Relaxed structures: Pb4S2SeTe

Biaxial strain was applied to Pb4S2SeTe in the (100) plane. Positive strain is tensile. Indices refer to the conventional cell of the ordered crystal (Pm). On the tetragonal axes of the simpler crystal in which S and Se aren't told apart, (100) is of the type {100}. The atoms and the rest of the lattice relaxed, so that the only stress is the imposed one.

Pb4S2SeTe (Pm), +0.75% biaxial strain in the (100) plane, relaxed in rev-vdW-DF2 (Quantum ESPRESSO):
{"group": "Pm", "cell": {"a": 4.357, "b": 4.389, "c": 12.49, "beta": 90.6}, "sites": [["Pb", "1a", 0.2608, 0, 0.3874], ["Pb", "1a", 0.2731, 0, 0.8606], ["Pb", "1b", 0.7405, 0.5, 0.1019], ["Pb", "1b", 0.775, 0.5, 0.6231], ["S", "1a", 0.239, 0, 0.6328], ["S", "1b", 0.7226, 0.5, 0.8731], ["Se", "1b", 0.75, 0.5, 0.3869], ["Te", "1a", 0.2391, 0, 0.1342]]}

Pb4S2SeTe (Pm), +1.5% biaxial strain in the (100) plane, relaxed in rev-vdW-DF2 (Quantum ESPRESSO) (doubtful):
{"group": "Pm", "cell": {"a": 4.327, "b": 4.422, "c": 12.583, "beta": 90.59}, "sites": [["Pb", "1a", 0.2586, 0, 0.3869], ["Pb", "1a", 0.2698, 0, 0.8589], ["Pb", "1b", 0.7407, 0.5, 0.0989], ["Pb", "1b", 0.7713, 0.5, 0.6229], ["S", "1a", 0.2438, 0, 0.6339], ["S", "1b", 0.7245, 0.5, 0.8729], ["Se", "1b", 0.7509, 0.5, 0.3896], ["Te", "1a", 0.2405, 0, 0.136]]}

Pb4S2SeTe (Pm), +2.25% biaxial strain in the (100) plane, relaxed in rev-vdW-DF2 (Quantum ESPRESSO):
{"group": "Pm", "cell": {"a": 4.296, "b": 4.454, "c": 12.676, "beta": 90.53}, "sites": [["Pb", "1a", 0.2569, 0, 0.3864], ["Pb", "1a", 0.267, 0, 0.8574], ["Pb", "1b", 0.7419, 0.5, 0.0961], ["Pb", "1b", 0.766, 0.5, 0.6228], ["S", "1a", 0.248, 0, 0.6351], ["S", "1b", 0.7268, 0.5, 0.8725], ["Se", "1b", 0.7511, 0.5, 0.3921], ["Te", "1a", 0.2423, 0, 0.1377]]}

Pb4S2SeTe (Pm), +2.25% biaxial strain in the (100) plane, other dimensions held, relaxed in rev-vdW-DF2 (Quantum ESPRESSO):
{"group": "Pm", "cell": {"a": 4.394, "b": 4.454, "c": 12.676, "beta": 90.57}, "sites": [["Pb", "1a", 0.2682, 0, 0.3862], ["Pb", "1a", 0.2767, 0, 0.8578], ["Pb", "1b", 0.735, 0.5, 0.0979], ["Pb", "1b", 0.7831, 0.5, 0.6225], ["S", "1a", 0.2372, 0, 0.6345], ["S", "1b", 0.7107, 0.5, 0.8735], ["Se", "1b", 0.7539, 0.5, 0.3915], ["Te", "1a", 0.2353, 0, 0.1361]]}
